Relaxed structures: CsKCl2F2

In CsKCl2F2, one Cs atom in 5 was replaced by Rb or Ba. All runs used one cell of 30 atoms, in which the atoms and the lattice relaxed.

CsKCl2F2 (I4mm), relaxed in HSE06:
{"group": "I4mm", "cell": {"a": 4.049, "c": 19.643}, "sites": [["Cl", "2a", 0, 0, 0.2758], ["Cl", "2a", 0, 0, 0.3804], ["Cs", "2a", 0, 0, 0.0054], ["F", "2a", 0, 0, 0.163], ["F", "2a", 0, 0, 0.536], ["K", "2a", 0, 0, 0.6645]]}

CsKCl2F2 (I4mm), relaxed in PBEsol:
{"group": "I4mm", "cell": {"a": 4.019, "c": 18.713}, "sites": [["Cl", "2a", 0, 0, 0.2761], ["Cl", "2a", 0, 0, 0.3886], ["Cs", "2a", 0, 0, 0.0013], ["F", "2a", 0, 0, 0.1596], ["F", "2a", 0, 0, 0.5326], ["K", "2a", 0, 0, 0.667]]}

CsKCl2F2 (I4mm), relaxed in r2SCAN+D3(BJ)-ATM:
{"group": "I4mm", "cell": {"a": 3.987, "c": 19.09}, "sites": [["Cl", "2a", 0, 0, 0.2745], ["Cl", "2a", 0, 0, 0.3845], ["Cs", "2a", 0, 0, 0.0023], ["F", "2a", 0, 0, 0.1602], ["F", "2a", 0, 0, 0.5362], ["K", "2a", 0, 0, 0.6674]]}

Rb substituting for Cs in CsKCl2F2 (I4mm), 1 in 5, relaxed in HSE06:
{"group": "I4", "cell": {"a": 9.001, "c": 19.493}, "sites": [["Cl", "2a", 0, 0, 0.2748], ["Cl", "2a", 0, 0, 0.3801], ["Cl", "8c", 0.0984, 0.7063, 0.8825], ["Cl", "8c", 0.0988, 0.702, 0.7774], ["Cs", "8c", 0.099, 0.6987, 0.5048], ["F", "2a", 0, 0, 0.1609], ["F", "2a", 0, 0, 0.5356], ["F", "8c", 0.098, 0.7094, 0.0336], ["F", "8c", 0.099, 0.6983, 0.6621], ["K", "2a", 0, 0, 0.6651], ["K", "8c", 0.1007, 0.7002, 0.1635], ["Rb", "2a", 0, 0, 0.0133]]}

Rb substituting for Cs in CsKCl2F2 (I4mm), 1 in 5, relaxed in PBEsol:
{"group": "I4", "cell": {"a": 8.932, "c": 18.612}, "sites": [["Cl", "2a", 0, 0, 0.2742], ["Cl", "2a", 0, 0, 0.3873], ["Cl", "8c", 0.0984, 0.7082, 0.8905], ["Cl", "8c", 0.0987, 0.7029, 0.7775], ["Cs", "8c", 0.0972, 0.6988, 0.5009], ["F", "2a", 0, 0, 0.1575], ["F", "2a", 0, 0, 0.5328], ["F", "8c", 0.0982, 0.7105, 0.0305], ["F", "8c", 0.0985, 0.6978, 0.659], ["K", "2a", 0, 0, 0.6684], ["K", "8c", 0.1006, 0.7005, 0.1664], ["Rb", "2a", 0, 0, 0.0057]]}

Rb substituting for Cs in CsKCl2F2 (I4mm), 1 in 5, relaxed in r2SCAN:
{"group": "I4", "cell": {"a": 8.927, "c": 19.019}, "sites": [["Cl", "2a", 0, 0, 0.272], ["Cl", "2a", 0, 0, 0.3825], ["Cl", "8c", 0.0981, 0.7082, 0.8872], ["Cl", "8c", 0.0988, 0.7026, 0.7769], ["Cs", "8c", 0.0971, 0.6992, 0.5024], ["F", "2a", 0, 0, 0.1575], ["F", "2a", 0, 0, 0.5368], ["F", "8c", 0.0977, 0.7109, 0.0328], ["F", "8c", 0.099, 0.6976, 0.66], ["K", "2a", 0, 0, 0.669], ["K", "8c", 0.1009, 0.7004, 0.1658], ["Rb", "2a", 0, 0, 0.0071]]}

Rb substituting for Cs in CsKCl2F2 (I4mm), 1 in 5, relaxed in r2SCAN+D3(BJ)-ATM:
{"group": "I4", "cell": {"a": 8.867, "c": 18.931}, "sites": [["Cl", "2a", 0, 0, 0.2716], ["Cl", "2a", 0, 0, 0.3825], ["Cl", "8c", 0.098, 0.7085, 0.8875], ["Cl", "8c", 0.0988, 0.7026, 0.7768], ["Cs", "8c", 0.0968, 0.6993, 0.5021], ["F", "2a", 0, 0, 0.157], ["F", "2a", 0, 0, 0.5374], ["F", "8c", 0.0977, 0.7111, 0.0329], ["F", "8c", 0.099, 0.6975, 0.6596], ["K", "2a", 0, 0, 0.6698], ["K", "8c", 0.101, 0.7004, 0.1662], ["Rb", "2a", 0, 0, 0.0064]]}

Ba substituting for Cs in CsKCl2F2 (I4mm), 1 in 5, spin-polarized, relaxed in HSE06:
{"group": "I4", "cell": {"a": 8.93, "c": 19.795}, "sites": [["Ba", "2a", 0, 0, 0.0049], ["Cl", "2a", 0, 0, 0.2687], ["Cl", "2a", 0, 0, 0.3973], ["Cl", "8c", 0.0919, 0.7075, 0.88], ["Cl", "8c", 0.0935, 0.6994, 0.7764], ["Cs", "8c", 0.0836, 0.7054, 0.5077], ["F", "2a", 0, 0, 0.1277], ["F", "2a", 0, 0, 0.5557], ["F", "8c", 0.0917, 0.7312, 0.0297], ["F", "8c", 0.0972, 0.6911, 0.6635], ["K", "2a", 0, 0, 0.6791], ["K", "8c", 0.0965, 0.7147, 0.1656]]}

Ba substituting for Cs in CsKCl2F2 (I4mm), 1 in 5, spin-polarized, relaxed in PBEsol:
{"group": "I4", "cell": {"a": 8.817, "c": 19.109}, "sites": [["Ba", "2a", 0, 0, 0.9986], ["Cl", "2a", 0, 0, 0.2645], ["Cl", "2a", 0, 0, 0.3981], ["Cl", "8c", 0.0933, 0.7097, 0.8859], ["Cl", "8c", 0.0939, 0.6997, 0.7758], ["Cs", "8c", 0.0839, 0.7055, 0.5044], ["F", "2a", 0, 0, 0.1258], ["F", "2a", 0, 0, 0.5561], ["F", "8c", 0.0921, 0.7305, 0.0288], ["F", "8c", 0.0959, 0.6905, 0.6626], ["K", "2a", 0, 0, 0.6829], ["K", "8c", 0.0971, 0.716, 0.1673]]}

Ba substituting for Cs in CsKCl2F2 (I4mm), 1 in 5, spin-polarized, relaxed in r2SCAN:
{"group": "I4", "cell": {"a": 8.843, "c": 19.438}, "sites": [["Ba", "2a", 0, 0, 0.9999], ["Cl", "2a", 0, 0, 0.265], ["Cl", "2a", 0, 0, 0.3974], ["Cl", "8c", 0.0938, 0.6991, 0.7754], ["Cl", "8c", 0.0938, 0.708, 0.8834], ["Cs", "8c", 0.0836, 0.7046, 0.506], ["F", "2a", 0, 0, 0.126], ["F", "2a", 0, 0, 0.5571], ["F", "8c", 0.0923, 0.7305, 0.0304], ["F", "8c", 0.095, 0.6912, 0.6625], ["K", "2a", 0, 0, 0.6822], ["K", "8c", 0.0979, 0.7158, "1/6"]]}

Ba substituting for Cs in CsKCl2F2 (I4mm), 1 in 5, spin-polarized, relaxed in r2SCAN+D3(BJ)-ATM:
{"group": "I4", "cell": {"a": 8.785, "c": 19.358}, "sites": [["Ba", "2a", 0, 0, 0.9993], ["Cl", "2a", 0, 0, 0.2647], ["Cl", "2a", 0, 0, 0.3971], ["Cl", "8c", 0.0938, 0.6988, 0.7754], ["Cl", "8c", 0.0942, 0.7076, 0.8837], ["Cs", "8c", 0.0835, 0.7046, 0.5058], ["F", "2a", 0, 0, 0.1259], ["F", "2a", 0, 0, 0.5574], ["F", "8c", 0.0926, 0.73, 0.0305], ["F", "8c", 0.0946, 0.6914, 0.6623], ["K", "2a", 0, 0, 0.6828], ["K", "8c", 0.0987, 0.7154, 0.1669]]}
